Relaxed structures: MnAu3

Films of MnAu3 with (100) faces were cut to different thicknesses. Each has the bulk's composition, and bare surfaces. The in-plane lattice was held at the bulk's, and all atoms relaxed.

MnAu3 (I4/mmm), spin-polarized, relaxed in PBEsol:
{"group": "I4/mmm", "cell": {"a": 4.012, "c": 8.103}, "sites": [["Au", "2b", 0, 0, 0.5], ["Au", "4d", 0, 0.5, 0.25], ["Mn", "2a", 0, 0, 0]]}

MnAu3 (I4/mmm), spin-polarized, relaxed in r2SCAN:
{"group": "I4/mmm", "cell": {"a": 4.064, "c": 8.207}, "sites": [["Au", "2b", 0, 0, 0.5], ["Au", "4d", 0, 0.5, 0.25], ["Mn", "2a", 0, 0, 0]]}

The (100) surface of MnAu3 (I4/mmm), 4.0 Å film, spin-polarized, relaxed in PBEsol:
8
Lattice="8.1029 0 0 0 4.0121 0 0 0 15.0058" pbc="T T F"
Au 0 2.006 6.424
Au 2.099 0 6.48
Au 6.004 0 6.48
Mn 4.051 2.006 6.723
Mn 0 0 8.283
Au 1.952 2.006 8.526
Au 6.151 2.006 8.526
Au 4.051 0 8.582

The (100) surface of MnAu3 (I4/mmm), 4.0 Å film, spin-polarized, relaxed in r2SCAN:
8
Lattice="8.2077 0 0 0 4.0644 0 0 0 15.0058" pbc="T T F"
Au 0 2.032 6.429
Au 2.113 0 6.466
Au 6.095 0 6.466
Mn 4.104 2.032 6.675
Mn 0 0 8.331
Au 1.991 2.032 8.539
Au 6.217 2.032 8.539
Au 4.104 0 8.576

The (100) surface of MnAu3 (I4/mmm), 6.0 Å film, spin-polarized, relaxed in PBEsol:
12
Lattice="8.1029 0 0 0 4.0121 0 0 0 17.0116" pbc="T T F"
Au 2.026 0 6.511
Au 6.077 0 6.511
Au 0 2.006 6.516
Mn 4.051 2.006 6.592
Mn 0 0 8.506
Au 4.051 0 8.506
Au 2.021 2.006 8.506
Au 6.082 2.006 8.506
Mn 4.051 2.006 10.42
Au 2.026 0 10.5
Au 6.077 0 10.5
Au 0 2.006 10.496

The (100) surface of MnAu3 (I4/mmm), 6.0 Å film, spin-polarized, relaxed in r2SCAN:
12
Lattice="8.2077 0 0 0 4.0644 0 0 0 17.0116" pbc="T T F"
Au 2.068 0 6.48
Au 6.14 0 6.48
Au 0 2.032 6.509
Mn 4.104 2.032 6.523
Mn 0 0 8.506
Au 4.104 0 8.506
Au 2.058 2.032 8.506
Au 6.15 2.032 8.506
Au 2.068 0 10.532
Au 6.14 0 10.532
Au 0 2.032 10.502
Mn 4.104 2.032 10.488

The (100) surface of MnAu3 (I4/mmm), 8.0 Å film, spin-polarized, relaxed in PBEsol:
16
Lattice="8.1029 0 0 0 4.0121 0 0 0 19.0175" pbc="T T F"
Au 2.058 0 6.506
Au 6.045 0 6.506
Au 0 2.006 6.513
Mn 4.051 2.006 6.589
Mn 0 0 8.43
Au 4.051 0 8.53
Au 2.033 2.006 8.507
Au 6.07 2.006 8.507
Au 2.019 0 10.51
Au 6.084 0 10.51
Au 0 2.006 10.487
Mn 4.051 2.006 10.587
Mn 0 0 12.429
Au 4.051 0 12.505
Au 1.993 2.006 12.511
Au 6.11 2.006 12.511

The (100) surface of MnAu3 (I4/mmm), 8.0 Å film, spin-polarized, relaxed in r2SCAN:
16
Lattice="8.2077 0 0 0 4.0644 0 0 0 19.0175" pbc="T T F"
Au 2.127 0 6.441
Au 6.081 0 6.441
Au 0 2.032 6.477
Mn 4.104 2.032 6.485
Mn 0 0 8.414
Au 4.104 0 8.53
Au 2.062 2.032 8.491
Au 6.146 2.032 8.491
Au 2.042 0 10.527
Au 6.165 0 10.527
Au 0 2.032 10.488
Mn 4.104 2.032 10.604
Mn 0 0 12.533
Au 4.104 0 12.541
Au 1.977 2.032 12.577
Au 6.23 2.032 12.577
